Relaxed structures: CaP2O4H4

In CaP2O4H4, one O atom in 16 (2-fold site) was replaced by N, F or Cl. All runs used one cell of 44 atoms, in which the atoms and the lattice relaxed.

CaP2O4H4 (C2/c), relaxed in HSE06+D3(BJ):
{"group": "C2/c", "cell": {"a": 14.667, "b": 5.662, "c": 6.529, "beta": 101.67}, "sites": [["Ca", "4e", 0, 0.1693, 0.75], ["H", "8f", 0.1751, 0.2259, 0.4264], ["H", "8f", 0.2269, 0.3124, 0.1398], ["O", "8f", 0.0779, 0.1344, 0.1041], ["O", "8f", 0.1126, 0.4368, 0.732], ["P", "8f", 0.1456, 0.3139, 0.2224]]}

N substituting for O (2-fold site) in CaP2O4H4 (C2/c), 1 in 16, spin-polarized, relaxed in r2SCAN+D3(BJ):
44
Lattice="-7.4562 2.8673 0.0042 1.3304 5.7276 -6.3715 1.3615 -5.6643 -6.3093" pbc="T T T"
O -3.732 2.157 -12.019
H -1.614 1.111 -11.728
P -2.929 1.141 -11.22
Ca -5.088 3.866 -11.1
O 1.019 -0.725 -10.195
H -2.775 1.667 -9.923
H -0.649 1.326 -9.117
O -4.449 3.654 -8.826
H -2.282 -1.006 -8.509
H -2.275 4.592 -8.529
P -3.604 4.676 -8.076
O -4.056 6.11 -8.11
P -3.608 -1.003 -8.032
O -4.118 0.408 -7.981
O 0.011 -2.493 -7.861
Ca 1.659 -0.935 -7.926
P -0.499 1.817 -7.806
O 0.053 3.212 -7.849
H -1.82 1.855 -7.313
O 0.281 0.768 -7.027
H -3.492 -1.502 -6.718
H -3.533 4.239 -6.74
H -1.375 -1.299 -5.887
H -1.367 4.444 -5.948
O -5.104 2.207 -5.683
H -2.929 1.247 -5.485
P -4.219 1.221 -4.917
Ca 0.964 1.004 -4.767
O -4.821 5.404 -4.828
O -0.617 -3.19 -4.661
N -4.603 -0.312 -4.698
O -0.729 2.515 -4.713
P -1.164 -1.793 -4.585
P -1.203 3.937 -4.643
H -2.506 3.97 -4.107
H -2.454 -1.822 -4.025
O -0.335 -0.749 -3.848
H -4.039 1.75 -3.622
H -2.037 1.225 -2.735
O -5.771 3.637 -2.513
Ca -7.082 1.89 -1.599
P -1.835 1.754 -1.445
H -3.124 1.745 -0.876
O -0.965 0.755 -0.693

N substituting for O (2-fold site) in CaP2O4H4 (C2/c), 1 in 16, spin-polarized, relaxed in rVV10:
44
Lattice="-7.3819 2.8891 -0.0341 1.2893 5.7839 -6.4469 1.3093 -5.7233 -6.3889" pbc="T T T"
O -3.752 2.161 -12.22
H -1.6 1.126 -11.945
P -2.923 1.132 -11.424
Ca -5.102 3.888 -11.281
O 0.924 -0.724 -10.302
H -2.775 1.65 -10.111
H -0.715 1.355 -9.201
O -4.427 3.679 -8.998
H -2.236 4.639 -8.708
H -2.241 -1.05 -8.626
O -4.03 6.175 -8.284
P -3.59 -1.014 -8.181
O -4.081 0.425 -8.184
P -3.573 4.722 -8.244
Ca 1.606 -0.937 -8.025
O -0.055 -2.498 -7.911
P -0.567 1.843 -7.876
O -0.026 3.263 -7.911
H -1.894 1.866 -7.369
O 0.236 0.781 -7.096
H -3.502 4.287 -6.894
H -3.522 -1.482 -6.836
H -1.418 4.46 -5.988
H -1.425 -1.323 -5.94
O -5.059 2.218 -5.808
H -2.87 1.235 -5.614
P -4.172 1.2 -5.042
O -4.745 5.426 -4.97
N -4.558 -0.351 -4.844
Ca 0.944 1.008 -4.822
O -0.667 -3.232 -4.688
O -0.758 2.528 -4.721
P -1.248 3.967 -4.667
P -1.212 -1.813 -4.622
H -2.558 3.992 -4.12
H -2.508 -1.833 -4.048
O -0.365 -0.75 -3.885
H -3.994 1.716 -3.728
H -2.053 1.278 -2.752
O -5.702 3.66 -2.588
Ca -7.026 1.904 -1.66
P -1.857 1.788 -1.442
H -3.156 1.775 -0.869
O -0.983 0.758 -0.693

N substituting for O (2-fold site) in CaP2O4H4 (C2/c), 1 in 16, spin-polarized, relaxed in HSE06+D3(BJ):
44
Lattice="-7.3603 2.861 -0.0065 1.3035 5.7132 -6.3921 1.3313 -5.6612 -6.3402" pbc="T T T"
O -3.708 2.133 -12.083
H -1.577 1.123 -11.807
P -2.888 1.126 -11.296
Ca -5.054 3.847 -11.157
O 0.959 -0.729 -10.223
H -2.742 1.645 -9.998
H -0.673 1.324 -9.128
O -4.398 3.642 -8.886
H -2.225 -1.017 -8.562
H -2.231 4.586 -8.606
O -4.008 6.09 -8.16
P -3.551 -1.009 -8.091
O -4.056 0.4 -8.05
P -3.553 4.661 -8.139
Ca 1.624 -0.94 -7.959
O -0.029 -2.487 -7.868
O 0.008 3.21 -7.857
P -0.527 1.812 -7.818
H -1.844 1.835 -7.323
O 0.263 0.77 -7.045
H -3.442 -1.501 -6.776
H -3.469 4.216 -6.808
H -1.375 -1.297 -5.894
H -1.379 4.417 -5.943
O -5.03 2.188 -5.729
H -2.86 1.243 -5.52
P -4.153 1.201 -4.966
O -4.723 5.38 -4.882
N -4.538 -0.331 -4.765
Ca 0.958 0.997 -4.785
O -0.646 -3.189 -4.662
O -0.727 2.505 -4.697
P -1.176 -1.789 -4.591
P -1.216 3.92 -4.637
H -2.518 3.94 -4.107
H -2.465 -1.802 -4.036
O -0.341 -0.752 -3.857
H -3.996 1.705 -3.661
H -2.034 1.241 -2.73
O -5.68 3.628 -2.538
Ca -6.999 1.885 -1.615
P -1.84 1.758 -1.437
H -3.129 1.743 -0.874
O -0.975 0.758 -0.69

F substituting for O (2-fold site) in CaP2O4H4 (C2/c), 1 in 16, spin-polarized, relaxed in r2SCAN+D3(BJ):
44
Lattice="-7.5265 2.7954 0.036 1.3909 5.6229 -6.2954 1.346 -5.6599 -6.3382" pbc="T T T"
O -3.764 2.056 -11.931
H -1.635 1.015 -11.697
P -2.943 1.021 -11.172
Ca 2.393 0.959 -11.065
O 1.066 -0.749 -10.166
H -2.775 1.514 -9.865
H -0.679 1.24 -9.045
O -4.44 3.523 -8.78
H -2.323 -1.136 -8.562
H -2.306 4.53 -8.472
P -3.629 -1.122 -8.035
O -4.131 0.292 -7.981
P -3.623 4.516 -7.966
Ca -5.814 1.801 -7.865
O -4.131 5.927 -7.881
O -0.002 -2.472 -7.849
O 0.01 3.163 -7.826
P -0.486 1.749 -7.746
H -1.781 1.738 -7.187
O 0.375 0.739 -6.999
H -3.464 -1.618 -6.726
H -3.482 3.98 -6.67
H -1.331 -1.239 -5.917
H -1.348 4.408 -5.87
O -5.22 1.974 -5.596
H -2.99 0.638 -5.383
F -4.883 -0.344 -4.886
P -4.065 1.354 -4.798
O -4.813 5.275 -4.78
O -0.673 -3.153 -4.67
Ca 1.025 0.968 -4.738
O -0.641 2.491 -4.656
P -1.181 -1.742 -4.61
P -1.15 3.901 -4.57
H -2.497 -1.743 -4.102
H -2.437 3.911 -4.006
O -0.361 -0.723 -3.833
H -4.196 1.124 -3.411
H -2.002 1.274 -2.762
O -5.815 3.516 -2.451
Ca 0.324 -0.966 -1.583
P -1.851 1.775 -1.455
H -3.162 1.765 -0.937
O -1.017 0.761 -0.684

F substituting for O (2-fold site) in CaP2O4H4 (C2/c), 1 in 16, spin-polarized, relaxed in rVV10 (doubtful: the result may have an error that comes from the set-up or the analysis):
44
Lattice="-7.4445 2.7884 -0.0188 1.3691 5.7157 -6.3691 1.2581 -5.7178 -6.3954" pbc="T T T"
O -3.796 2.02 -12.145
H -1.657 0.948 -11.901
P -2.979 0.963 -11.377
Ca -5.097 3.791 -11.192
O 1.018 -0.744 -10.231
H -2.817 1.441 -10.051
H -0.722 1.29 -9.141
O -4.448 3.554 -8.884
H -2.334 -1.247 -8.67
H -2.25 4.525 -8.732
P -3.659 -1.169 -8.162
P -3.553 4.586 -8.17
O -4.012 6.04 -8.154
O -4.094 0.289 -8.148
Ca -5.789 1.8 -7.978
O -0.056 -2.493 -7.872
O -0.01 3.197 -7.862
P -0.557 1.78 -7.819
H -1.878 1.806 -7.296
O 0.252 0.72 -7.042
H -3.556 -1.654 -6.833
H -3.375 4.131 -6.836
H -1.432 -1.286 -5.963
H -1.318 4.52 -5.914
O -5.131 2.046 -5.695
H -2.987 0.7 -5.539
F -4.782 -0.562 -4.959
O -4.775 5.257 -4.954
P -3.92 1.542 -4.879
Ca 0.921 1.009 -4.776
O -0.746 -3.21 -4.693
O -0.747 2.541 -4.677
P -1.266 -1.782 -4.642
P -1.165 4.004 -4.599
H -2.582 -1.781 -4.109
H -2.466 4.09 -4.041
O -0.429 -0.732 -3.877
H -4.201 1.123 -3.549
H -2.048 1.32 -2.742
O -5.79 3.54 -2.548
Ca 0.308 -0.989 -1.617
P -1.858 1.806 -1.421
H -3.168 1.829 -0.872
O -1.03 0.742 -0.673

F substituting for O (2-fold site) in CaP2O4H4 (C2/c), 1 in 16, spin-polarized, relaxed in HSE06+D3(BJ):
44
Lattice="-7.3873 2.8195 -0.013 1.3034 5.6166 -6.3657 1.3003 -5.6527 -6.3995" pbc="T T T"
O -3.75 2.076 -12.116
H -1.621 1.045 -11.911
P -2.92 1.041 -11.375
Ca 2.262 0.939 -11.177
O 0.945 -0.759 -10.258
H -2.744 1.524 -10.067
H -0.784 1.273 -9.073
O -4.404 3.563 -8.948
H -2.269 -1.063 -8.736
H -2.276 4.571 -8.654
P -3.571 -1.062 -8.206
O -4.084 0.343 -8.16
P -3.587 4.558 -8.142
O -4.091 5.965 -8.06
Ca 1.618 -0.977 -7.992
O -0.085 -2.459 -7.888
O -0.079 3.183 -7.854
P -0.569 1.77 -7.776
H -1.848 1.759 -7.194
O 0.302 0.757 -7.054
H -3.395 -1.545 -6.896
H -3.44 4.025 -6.85
H -1.348 -1.268 -5.925
H -1.434 4.34 -5.876
O -5.162 1.974 -5.737
H -2.919 0.63 -5.573
F -4.79 -0.307 -5.015
P -3.988 1.348 -4.978
O -4.729 5.287 -4.928
Ca -6.404 3.769 -4.804
O -0.706 -3.167 -4.656
P -1.204 -1.756 -4.614
O -0.678 2.46 -4.64
P -1.212 3.858 -4.574
H -2.518 -1.749 -4.109
H -2.489 3.856 -3.995
O -0.387 -0.735 -3.845
H -4.064 1.166 -3.579
H -2.015 1.272 -2.732
O -5.699 3.556 -2.548
Ca 0.32 -0.948 -1.596
P -1.861 1.776 -1.43
H -3.164 1.749 -0.901
O -1.009 0.777 -0.666

Cl substituting for O (2-fold site) in CaP2O4H4 (C2/c), 1 in 16, spin-polarized, relaxed in r2SCAN+D3(BJ):
44
Lattice="-7.7573 3.2436 0.0138 1.1617 5.8829 -6.5654 1.6967 -5.7202 -6.3078" pbc="T T T"
O -3.855 2.548 -12.205
H -1.747 1.49 -11.882
P -3.062 1.557 -11.371
Ca -5.154 4.227 -11.235
H -0.882 3.553 -10.473
O 1.181 -0.678 -10.389
H -2.889 2.131 -10.094
H -0.585 1.494 -9.316
H -2.416 -0.278 -8.931
O -4.739 4.172 -8.901
P -3.645 -0.437 -8.259
H -2.608 5.065 -8.318
O -4.384 6.655 -8.257
Ca 1.704 -0.842 -8.073
O -4.316 0.902 -8.113
P -3.988 5.215 -8.079
P -0.477 1.952 -7.984
O 0.109 3.332 -7.972
O 0.233 -2.549 -7.902
H -1.817 2.012 -7.551
O 0.236 0.857 -7.203
H -3.259 -0.909 -6.993
H -4.125 4.844 -6.73
H -1.603 4.493 -6.109
H -1.269 -1.605 -5.858
O -5.451 2.818 -5.826
H -3.252 1.915 -5.603
P -4.562 1.768 -5.118
Ca 0.798 1.092 -4.878
O -0.898 2.599 -4.852
O -5.31 5.892 -4.924
P -1.386 4.016 -4.799
O 0.014 -3.212 -4.66
P -0.857 -1.991 -4.569
Cl -3.8 -0.499 -4.463
H -2.667 4.058 -4.211
O -0.243 -0.776 -3.888
H -4.445 2.13 -3.761
H -2.118 1.145 -2.654
O -6.118 4.163 -2.633
Ca -7.24 2.321 -1.625
P -1.829 1.725 -1.402
O -0.838 0.805 -0.692
H -3.057 1.653 -0.714

Cl substituting for O (2-fold site) in CaP2O4H4 (C2/c), 1 in 16, spin-polarized, relaxed in rVV10:
44
Lattice="-7.782 3.2558 0.0073 1.1622 5.9107 -6.5909 1.6806 -5.7804 -6.3651" pbc="T T T"
O -3.911 2.507 -12.291
H -1.745 1.503 -12.002
P -3.063 1.527 -11.463
Ca -5.204 4.209 -11.319
H -0.89 3.56 -10.551
O 1.119 -0.683 -10.45
H -2.893 2.105 -10.174
H -0.635 1.486 -9.361
H -2.417 -0.326 -8.983
O -4.774 4.15 -8.972
H -2.618 5.057 -8.389
P -3.661 -0.483 -8.313
O -4.407 6.668 -8.315
O -4.341 0.877 -8.186
Ca 1.682 -0.878 -8.128
P -4.008 5.206 -8.139
O 0.18 -2.582 -7.973
P -0.52 1.947 -8.018
O 0.058 3.353 -8.011
H -1.866 1.995 -7.563
O 0.22 0.843 -7.235
H -3.292 -0.949 -7.027
H -4.15 4.829 -6.78
H -1.656 4.501 -6.125
H -1.262 -1.594 -5.923
O -5.467 2.824 -5.882
H -3.238 1.925 -5.637
P -4.565 1.76 -5.16
O -5.253 5.885 -4.957
Ca 0.821 1.106 -4.901
O -0.893 2.61 -4.851
P -1.423 4.033 -4.802
O 0.036 -3.222 -4.717
P -0.857 -1.993 -4.622
Cl -3.821 -0.572 -4.525
H -2.708 4.047 -4.196
O -0.249 -0.762 -3.917
H -4.455 2.134 -3.79
H -2.152 1.149 -2.683
O -6.121 4.159 -2.643
Ca -7.278 2.311 -1.645
P -1.865 1.731 -1.419
O -0.859 0.796 -0.704
H -3.1 1.655 -0.719

Cl substituting for O (2-fold site) in CaP2O4H4 (C2/c), 1 in 16, spin-polarized, relaxed in HSE06+D3(BJ):
44
Lattice="-7.6963 3.2171 0.0199 1.1677 5.8586 -6.5533 1.6736 -5.7086 -6.3126" pbc="T T T"
O -3.818 2.509 -12.187
H -1.7 1.48 -11.877
P -3.011 1.527 -11.362
Ca -5.122 4.188 -11.225
H -0.882 3.549 -10.46
O 1.148 -0.679 -10.378
H -2.846 2.095 -10.084
H -0.588 1.481 -9.306
H -2.37 -0.324 -8.911
O -4.686 4.127 -8.895
H -2.558 5.022 -8.32
O -4.331 6.606 -8.254
P -3.601 -0.472 -8.245
Ca 1.696 -0.854 -8.067
O -4.261 0.869 -8.106
P -3.935 5.169 -8.079
P -0.485 1.938 -7.974
O 0.087 3.32 -7.963
O 0.209 -2.543 -7.891
H -1.824 1.989 -7.541
O 0.233 0.852 -7.197
H -3.225 -0.943 -6.976
H -4.072 4.801 -6.731
H -1.591 4.475 -6.096
H -1.273 -1.589 -5.858
O -5.39 2.786 -5.82
H -3.202 1.881 -5.588
P -4.511 1.736 -5.107
Ca 0.813 1.091 -4.874
O -5.215 5.845 -4.915
O -0.882 2.592 -4.836
P -1.381 4.001 -4.786
O -0.007 -3.202 -4.663
P -0.864 -1.978 -4.57
Cl -3.778 -0.506 -4.468
H -2.663 4.03 -4.205
O -0.244 -0.77 -3.891
H -4.406 2.1 -3.753
H -2.109 1.153 -2.657
O -6.054 4.125 -2.613
Ca -7.193 2.288 -1.618
P -1.833 1.723 -1.401
O -0.852 0.799 -0.693
H -3.065 1.65 -0.725
